Relaxed structures: Nb2N

In Nb2N, a fraction x of the Nb atoms was replaced by Ta. Every composition used one cell of 9 atoms with 6 of these sites, and the atoms and the lattice relaxed.

Ta2Nb4N3 (C2/m), relaxed in PBE (VASP):
{"group": "C2/m", "cell": {"a": 5.325, "b": 9.176, "c": 4.98, "beta": 90.05}, "sites": [["N", "2a", 0, 0, 0], ["N", "4h", 0, 0.336, 0.5], ["Nb", "8j", 0.1657, 0.167, 0.75], ["Ta", "4i", 0.1658, 0.5, 0.7559]]}
